Crystal record: ScRhCd4 (F-43m)

This crystal was derived from ScRhZn4 (F-43m) by replacing Zn by Cd.

HSE06: hybrid DFT (our DFT code), gave the structure
RPA@r2SCAN: random-phase approximation (VASP), at the HSE06 geometry
PET-OMAD-S: machine-learned potential, relaxed for itself
PBEsol: plane-wave DFT (our DFT code), relaxed for itself

Computing times, on virtual CPUs of a shared AMD EPYC server
Method | k-points | One run
HSE06 (our DFT code) | 7×7×7 | 36 s on 6 CPUs
HSE06 (VASP) | 3×3×3 | not given
PBEsol (our DFT code) | 7×7×7 | 21 s on 1 CPU
r2SCAN (our DFT code) | 7×7×7 | 28 s on 1 CPU
SCAN (GPAW) | 7×7×7 | not given
mBEEF (VASP) | 7×7×7 | not given
HSE12 (VASP) | 4×4×4 | not given
RPA@r2SCAN (VASP) | n/a | not given
PET-OMAD-S | n/a | under 1 s on 1 CPU
One run is the wall time to compute the 6-atom cell from scratch, at fixed geometry with those k-points, plus any analysis of its bands, orbitals and charges, which differs between methods. Semilocal runs correct the energies, forces and stresses of HSE06 (VASP) for a coarse k-mesh, and a single run's time leaves them out. The RPA's time for a cell covers about twenty starts of its program, on the primitive cell and several k-meshes, which count as one run.

A machine-learned potential finds that this structure, once disturbed, distorts and gains at least 136 meV per atom. The RPA's numerical error is about 5 meV per atom in a crystal with a clear gap and 15 in one without, or at times three times that, so it doesn't resolve smaller differences.

The crystal is cubic (F-43m). Its primitive cell in fractional coordinates:
a, b, c = 5.486, 5.486, 5.486 Å; α, β, γ = 60°, 60°, 60°
Sc 0 0 0
Cd 0.3756 0.8732 0.3756
Cd 0.3756 0.3756 0.8732
Cd 0.3756 0.3756 0.3756
Cd 0.8732 0.3756 0.3756
Rh 0.75 0.75 0.75

Property | Method and value
Band gap (eV) | HSE06 gives 0.05, PBEsol gives 0.11
Formation energy (eV/atom) | HSE06 gives −0.151, RPA@r2SCAN gives −0.118, PET-OMAD-S gives −0.087, PBEsol gives −0.107
Volume per atom (Å³) | HSE06 gives 19.46, PET-OMAD-S gives 18.80, PBEsol gives 18.84
Bulk modulus (GPa) | PET-OMAD-S gives 108, PBEsol gives 102
Shear modulus (GPa) | PET-OMAD-S gives 50, PBEsol gives 47
Debye temperature from elasticity (K) | PET-OMAD-S gives 297, PBEsol gives 290

At 0 K, PBEsol finds it unstable, with imaginary vibration at the zone centre (down to 37i cm⁻¹).